Relaxed structures: LaOCl

In LaOCl, one Cl atom in 8 was replaced by F, S or Te. All runs used one cell of 24 atoms, in which the atoms and the lattice relaxed.

F substituting for Cl in LaOCl (P4/nmm), 1 in 8, relaxed in PBE (VASP):
24
Lattice="-8.2545 0 -0.0697 0 8.216 0 4.0678 4.108 -6.9456" pbc="T T T"
O -4.183 8.214 -6.871
La -2.13 4.106 -5.826
La 2.057 4.106 -5.836
La -2.087 8.214 -5.786
La 2.003 8.214 -5.747
Cl -4.276 6.001 -4.369
Cl 0.027 6.132 -4.428
Cl 0.027 10.297 -4.428
Cl -4.276 10.428 -4.369
Cl -2.098 8.214 -2.677
Cl -2.045 4.106 -2.615
Cl -6.174 8.214 -2.646
F -6.822 4.106 -2.26
La -4.075 2.045 -1.266
La 0.082 2.142 -1.269
La 0.082 6.071 -1.269
La -4.075 6.168 -1.266
O -6.157 2.07 -0.055
O -2.03 2.066 -0.074
O -4.123 4.106 -0.089
O -6.157 6.143 -0.055
O -2.03 6.146 -0.074
O -8.21 8.214 -0.136
O -4.101 8.214 -0.08

S substituting for Cl in LaOCl (P4/nmm), 1 in 8, spin-polarized, relaxed in PBE (VASP):
{"group": "I4mm", "cell": {"a": 8.246, "c": 14.077}, "sites": [["Cl", "2a", 0, 0, 0.4372], ["Cl", "4b", 0, 0.5, 0.4347], ["Cl", "8c", 0.2444, 0.2444, 0.0655], ["La", "2a", 0, 0, 0.1684], ["La", "2a", 0, 0, 0.6625], ["La", "4b", 0, 0.5, 0.1642], ["La", "8c", 0.2487, 0.2487, 0.8385], ["O", "8d", 0, 0.2495, 0.748], ["O", "8d", 0, 0.251, 0.2522], ["S", "2a", 0, 0, 0.9169]]}

Te substituting for Cl in LaOCl (P4/nmm), 1 in 8, spin-polarized, relaxed in PBE (VASP):
{"group": "I4mm", "cell": {"a": 8.236, "c": 14.8}, "sites": [["Cl", "2a", 0, 0, 0.4238], ["Cl", "4b", 0, 0.5, 0.4295], ["Cl", "8c", 0.2427, 0.2427, 0.5716], ["La", "2a", 0, 0, 0.1689], ["La", "2a", 0, 0, 0.6675], ["La", "4b", 0, 0.5, 0.165], ["La", "8c", 0.2482, 0.2482, 0.3309], ["O", "8d", 0, 0.2512, 0.7499], ["O", "8d", 0, 0.2516, 0.248], ["Te", "2a", 0, 0, 0.949]]}

Te substituting for Cl in LaOCl (P4/nmm), 1 in 8, spin-polarized, relaxed in r2SCAN (VASP):
{"group": "I4mm", "cell": {"a": 8.239, "c": 14.452}, "sites": [["Cl", "2a", 0, 0, 0.4264], ["Cl", "4b", 0, 0.5, 0.4318], ["Cl", "8c", 0.2429, 0.2429, 0.5696], ["La", "2a", 0, 0, 0.1692], ["La", "2a", 0, 0, 0.6659], ["La", "4b", 0, 0.5, 0.1633], ["La", "8c", 0.2482, 0.2482, 0.3325], ["O", "8d", 0, 0.2516, 0.7495], ["O", "8d", 0, 0.2517, 0.2486], ["Te", "2a", 0, 0, 0.9474]]}
